Li3SiF7 (Cm)

This crystal was built from Ag3SiF7 (Cm) by replacing Ag by Li.

Method
We optimised the atoms and lattice with plane-wave PBEsol in our DFT code, keeping the symmetry. We then ran G0W0@r2SCAN (VASP) and r2SCAN (VASP) on the result.

Computing times, on virtual CPUs of a shared AMD EPYC server
Method | k-points | One run
PBEsol (our DFT code) | 6×6×7 | 62 s on 1 CPU
r2SCAN (VASP) | 6×6×7 | not given
MS0 (VASP) | 6×6×7 | not given
HSE06 (VASP) | 4×4×4 | not given
G0W0@r2SCAN (VASP) | 3×3×3 | not given
QSGW (VASP) | 2×2×2 | not given
One run is the wall time to compute the 11-atom cell from scratch, at fixed geometry with those k-points, plus any analysis of its bands, orbitals and charges, which differs between methods.

An atom moved by 1.1 Å as the cell relaxed, so its bonds may not be those that it was built with. The cell's proportions changed by 55% as it relaxed. The G0W0@r2SCAN gap is rough, as its basis and k-mesh aren't fully converged.

Structure
The crystal is monoclinic (Cm). Its primitive cell in POSCAR format:
Li3SiF7
1.0
4.1914 -3.1943 0.8343
4.1914 3.1943 0.8343
-1.7881 0 4.6315
F Si Li
7 1 3
Direct
0.0097 0.0097 0.4974
0.4457 0.4457 0.2466
0.6754 0.6754 0.7362
0.8605 0.4845 0.1651
0.4845 0.8605 0.1651
0.2568 0.6318 0.8134
0.6318 0.2568 0.8134
0.5583 0.5583 0.9952
0.9073 0.9073 0.7854
0.7938 0.3239 0.4692
0.3239 0.7938 0.4692

Stability
At 0 K, PBEsol finds it unstable against strain.

Properties
Method | Band gap (eV) | Formation energy (eV/atom) | Volume per atom (Å³) | Harmonic-mean electron mass (m_e)
PBEsol | 7.25 | −3.055 | 12.14 | 0.712
G0W0@r2SCAN | 12.21 | n/a | n/a | n/a
r2SCAN | 8.08 | n/a | n/a | 0.718

In PBEsol the gap is indirect; the valence edge is mainly F p; the conduction edge is mainly Li s and F s. QSGW tends to overestimate gaps. The self-consistent QSGW in the program VASP gives a band gap of 14.04 eV. The machine-learned potential PET-MAD-S 1.6 has no result, as it relaxes the parent to another structure.